Crystal record: TaNb2W4Al (P4/mmm)

The starting structure is that of TaW3 (Fm-3m), with 1/2 of the Ta replaced by Al and 1/3 of the W replaced by Nb in one ordered arrangement.

We optimised the atoms and lattice with plane-wave r2SCAN in VASP, keeping the symmetry. For comparison we relaxed it with PBE (VASP) and the machine-learned potential PET-MAD-S 1.6.

Computing times, on virtual CPUs of a shared server
Method | k-points | One run
r2SCAN (VASP) | 9×9×6 | not given
r2SCAN (GPAW) | 9×9×6 | 1.9 min on 8 CPUs
PBE (VASP) | 9×9×6 | not given
SCAN (VASP) | 9×9×6 | not given
PET-MAD-S 1.6 | n/a | under 1 s on 1 CPU
One run is the wall time to compute the 8-atom cell from scratch, at fixed geometry with those k-points, plus any analysis of its bands, orbitals and charges, which differs between methods.

The density of states is a broadened average over interpolated bands, and can be 20% or more from the value at the Fermi level itself.

Property | r2SCAN | PBE | PET-MAD-S 1.6
Formation energy (eV/atom) | 0.046 | 0.051 | 0.000
Volume per atom (Å³) | 16.60 | 16.78 | 16.54
Bulk modulus (GPa) | n/a | 220 | 208
Density of states at E_F (states/eV per atom) | 0.78 | 0.87 | n/a
Shear modulus (GPa) | n/a | 73 | 86
Debye temperature from elasticity (K) | n/a | 299 | 323
Highest phonon at Γ (cm⁻¹) | n/a | 283 | 298

It has no band gap in r2SCAN, and the states at the Fermi level are mainly W d.

At 0 K, PBE finds no imaginary vibration at the zone centre. In r2SCAN it is unstable against its elements.

The crystal is tetragonal (P4/mmm). Its primitive cell in fractional coordinates:
a, b, c = 4.573, 4.573, 6.353 Å; α, β, γ = 90°, 90°, 90°
Al 0 0 0
Nb 0 0 0.5
Nb 0.5 0.5 0
Ta 0.5 0.5 0.5
W 0.5 0 0.2552
W 0.5 0 0.7448
W 0 0.5 0.7448
W 0 0.5 0.2552